Crystal record: WPtS2Se2 (P-3m1)

WPtS2Se2 was derived from VPtS2Se2 (P-3m1; itself made from PtS2 by substitution) by replacing V by W.

How was it computed?
PBE+D3(BJ): plane-wave DFT (GPAW), gave the structure

Computing times, on virtual CPUs of a shared server
Method | k-points | One run
PBE+D3(BJ) (GPAW) | 12×12×4 | 3.5 min on 2 CPUs
MS2 (VASP) | 12×12×4 | not given
One run is the wall time to compute the 6-atom cell from scratch, at fixed geometry with those k-points, plus any analysis of its bands, orbitals and charges, which differs between methods.

A machine-learned potential finds that this structure, once disturbed, distorts and gains at least 79 meV per atom. The density of states is a broadened average over interpolated bands, and can be 20% or more from the value at the Fermi level itself. The orbitals' densities at the program's own Fermi level add up to more than the PBE+D3(BJ) density of states. Two such values in three are over 10% too low, and some by half. The formation energy's elemental references include the S8 molecule.

What does the calculation predict?
Method | Formation energy (eV/atom) | Volume per atom (Å³) | Density of states at E_F (states/eV per atom)
PBE+D3(BJ) | −0.349 | 18.99 | 0.20

It has no band gap in PBE+D3(BJ).

Where are the atoms?
data_WPtS2Se2
_symmetry_space_group_name_H-M 'P-3m1'
_symmetry_Int_Tables_number 164
_cell_length_a 3.457
_cell_length_b 3.457
_cell_length_c 11.008
_cell_angle_alpha 90
_cell_angle_beta 90
_cell_angle_gamma 120
loop_
_atom_site_label
_atom_site_fract_x
_atom_site_fract_y
_atom_site_fract_z
S1 0.3333 0.6667 0.1169
W1 0 0 0.5
Se1 0.6667 0.3333 0.3537
Pt1 0 0 0